Computed properties of Sn3S4Se2 (P3m1)

The starting structure is that of SnS2 (P-3m1), with 1/3 of the S replaced by Se in one ordered arrangement.

Method
PBE+D3(BJ): plane-wave DFT (GPAW), gave the structure
HSE06@PBE: hybrid DFT (GPAW), at the PBE+D3(BJ) geometry
MACE-MPA-0+D3(BJ): machine-learned potential, relaxed for itself

Computing times, on virtual CPUs of a shared server
Method | k-points | One run
PBE+D3(BJ) (GPAW) | 8×8×2 | 2.8 min on 2 CPUs
LAK (VASP) | 8×8×2 | not given
HSE06@PBE (GPAW) | 5×5×1 | 2.4 min on 2 CPUs
MACE-MPA-0+D3(BJ) | n/a | under 1 s on 1 CPU
One run is the wall time to compute the 9-atom cell from scratch, at fixed geometry with those k-points, plus any analysis of its bands, orbitals and charges, which differs between methods.

The formation energy's elemental references include the S8 molecule. In PBE+D3(BJ), the conduction edge lies off the points of symmetry and was only roughly located, which at times puts the electron mass 10% or more off.

Structure
The crystal is trigonal (P3m1). Its primitive cell in POSCAR format:
Sn3S4Se2
1.0
-3.7206 0 0
1.8603 -3.2222 0
0 0 17.5807
S Se Sn
4 2 3
Direct
0.6667 0.3333 0.2532
0.3333 0.6667 0.4191
0.6667 0.3333 0.5767
0.6667 0.3333 0.9144
0.3333 0.6667 0.09
0.3333 0.6667 0.7522
0 0 0.998
0 0 0.3364
0 0 0.6601

Stability
At 0 K, MACE-MPA-0+D3(BJ) finds no imaginary vibration in a supercell of 36 atoms.

Properties
Property | Method and value
Band gap (eV) | PBE+D3(BJ) gives 0.81, HSE06@PBE gives 1.46
Formation energy (eV/atom) | PBE+D3(BJ) gives −0.484, MACE-MPA-0+D3(BJ) gives −0.495
Volume per atom (Å³) | PBE+D3(BJ) gives 23.42, MACE-MPA-0+D3(BJ) gives 23.52
Bulk modulus (GPa) | MACE-MPA-0+D3(BJ) gives 35
Harmonic-mean electron mass (m_e) | PBE+D3(BJ) gives 0.340
Harmonic-mean hole mass (m_e) | PBE+D3(BJ) gives 0.68

In PBE+D3(BJ) the gap is indirect; the valence edge is mainly Se p; the conduction edge is mainly Sn s and S p.